Relaxed structures: NbRh5Si

One point defect at a time was put into NbRh5Si: Si vacancy; N interstitial. The perfect cell has 28 atoms. Its lattice was held, and the atoms relaxed.

NbRh5Si (P4/mmm), relaxed in r2SCAN+D3(BJ)+SOC:
{"group": "P4/mmm", "cell": {"a": 3.904, "c": 6.558}, "sites": [["Nb", "1a", 0, 0, 0], ["Rh", "1c", 0.5, 0.5, 0], ["Rh", "4i", 0, 0.5, 0.2877], ["Si", "1d", 0.5, 0.5, 0.5]]}

A neutral Si vacancy in NbRh5Si (P4/mmm), 28-atom cell, relaxed in r2SCAN:
{"group": "I4/mmm", "cell": {"a": 7.841, "c": 13.172}, "sites": [["Nb", "8f", 0.25, 0.25, 0.25], ["Rh", "4d", 0, 0.5, 0.25], ["Rh", "4e", 0, 0, 0.248], ["Rh", "16n", 0, 0.2434, 0.1048], ["Rh", "16n", 0, 0.251, 0.3933], ["Si", "2b", 0, 0, 0.5], ["Si", "4c", 0, 0.5, 0]]}

A neutral Si vacancy in NbRh5Si (P4/mmm), 28-atom cell, relaxed in PBEsol:
{"group": "I4/mmm", "cell": {"a": 7.807, "c": 13.103}, "sites": [["Nb", "8f", 0.25, 0.25, 0.25], ["Rh", "4d", 0, 0.5, 0.25], ["Rh", "4e", 0, 0, 0.2483], ["Rh", "16n", 0, 0.2429, 0.1047], ["Rh", "16n", 0, 0.2509, 0.3932], ["Si", "2b", 0, 0, 0.5], ["Si", "4c", 0, 0.5, 0]]}

A neutral Si vacancy in NbRh5Si (P4/mmm), 28-atom cell, relaxed in r2SCAN+D3(BJ)+SOC:
{"group": "I4/mmm", "cell": {"a": 7.807, "c": 13.115}, "sites": [["Nb", "8f", 0.25, 0.25, 0.25], ["Rh", "4d", 0, 0.5, 0.25], ["Rh", "4e", 0, 0, 0.248], ["Rh", "16n", 0, 0.2431, 0.1044], ["Rh", "16n", 0, 0.251, 0.3935], ["Si", "2b", 0, 0, 0.5], ["Si", "4c", 0, 0.5, 0]]}

A neutral N interstitial in NbRh5Si (P4/mmm), 28-atom cell, relaxed in r2SCAN:
{"group": "Immm", "cell": {"a": 7.841, "b": 7.841, "c": 13.172}, "sites": [["N", "2a", 0, 0, 0], ["Nb", "4g", 0, 0.2653, 0], ["Nb", "4h", 0, 0.2517, 0.5], ["Rh", "4e", 0.2372, 0.5, 0.5], ["Rh", "4f", 0.248, 0.5, 0], ["Rh", "4i", 0, 0, 0.1538], ["Rh", "4i", 0, 0, 0.36], ["Rh", "4j", 0, 0.5, 0.1453], ["Rh", "4j", 0, 0.5, 0.356], ["Rh", "16o", 0.2477, 0.2477, 0.3554], ["Si", "8m", 0.2492, 0, 0.2507]]}

A neutral N interstitial in NbRh5Si (P4/mmm), 28-atom cell, relaxed in PBEsol:
{"group": "Immm", "cell": {"a": 7.807, "b": 7.807, "c": 13.103}, "sites": [["N", "2a", 0, 0, 0], ["Nb", "4g", 0, 0.2652, 0], ["Nb", "4h", 0, 0.2512, 0.5], ["Rh", "4e", 0.2383, 0.5, 0.5], ["Rh", "4f", 0.2485, 0.5, 0], ["Rh", "4i", 0, 0, 0.153], ["Rh", "4i", 0, 0, 0.3598], ["Rh", "4j", 0, 0.5, 0.1452], ["Rh", "4j", 0, 0.5, 0.3567], ["Rh", "16o", 0.2476, 0.2478, 0.3556], ["Si", "8m", 0.2496, 0, 0.2505]]}

A neutral N interstitial in NbRh5Si (P4/mmm), 28-atom cell, relaxed in r2SCAN+D3(BJ)+SOC:
{"group": "Immm", "cell": {"a": 7.807, "b": 7.807, "c": 13.115}, "sites": [["N", "2a", 0, 0, 0], ["Nb", "4g", 0, 0.2653, 0], ["Nb", "4h", 0, 0.2516, 0.5], ["Rh", "4e", 0.237, 0.5, 0.5], ["Rh", "4f", 0.2479, 0.5, 0], ["Rh", "4i", 0, 0, 0.154], ["Rh", "4i", 0, 0, 0.36], ["Rh", "4j", 0, 0.5, 0.1454], ["Rh", "4j", 0, 0.5, 0.3558], ["Rh", "16o", 0.2478, 0.2479, 0.3553], ["Si", "8m", 0.2492, 0, 0.2508]]}
